Relaxed structures: Ba3La4O9

In Ba3La4O9, every Ba atom was replaced by Ca or Sr. Each began in the structure of Ba3La4O9, and the atoms and the lattice relaxed within its symmetry.

Ca3La4O9 (R32), unstable to distortion according to a learned potential, relaxed in PBEsol:
{"group": "R32", "cell": {"a": 6.006, "c": 26.358}, "sites": [["Ca", "3a", 0, 0, 0], ["Ca", "6c", 0, 0, 0.4108], ["La", "6c", 0, 0, 0.1506], ["La", "6c", 0, 0, 0.2814], ["O", "9d", 0, 0.6343, 0], ["O", "18f", 0.0089, 0.3159, 0.7767]]}

Sr3La4O9 (R32), unstable to distortion according to a learned potential, relaxed in PBEsol:
{"group": "R32", "cell": {"a": 6.162, "c": 26.555}, "sites": [["La", "6c", 0, 0, 0.152], ["La", "6c", 0, 0, 0.2809], ["O", "9d", 0, 0.6138, 0], ["O", "18f", 0.015, 0.3801, 0.4435], ["Sr", "3a", 0, 0, 0], ["Sr", "6c", 0, 0, 0.4101]]}

Sr3La4O9 (R32), held on the lattice of Ba3La4O9, relaxed in r2SCAN:
{"group": "R32", "cell": {"a": 6.371, "c": 27.006}, "sites": [["La", "6c", 0, 0, 0.15], ["La", "6c", 0, 0, 0.281], ["O", "9d", 0, 0.6138, 0], ["O", "18f", 0.012, 0.3826, 0.4427], ["Sr", "3a", 0, 0, 0], ["Sr", "6c", 0, 0, 0.4098]]}

Sr3La4O9 (R32), held on the lattice of Ba3La4O9, relaxed in PBEsol:
{"group": "R32", "cell": {"a": 6.312, "c": 26.772}, "sites": [["La", "6c", 0, 0, 0.1507], ["La", "6c", 0, 0, 0.281], ["O", "9d", 0, 0.6142, 0], ["O", "18f", 0.0141, 0.3835, 0.4431], ["Sr", "3a", 0, 0, 0], ["Sr", "6c", 0, 0, 0.4103]]}
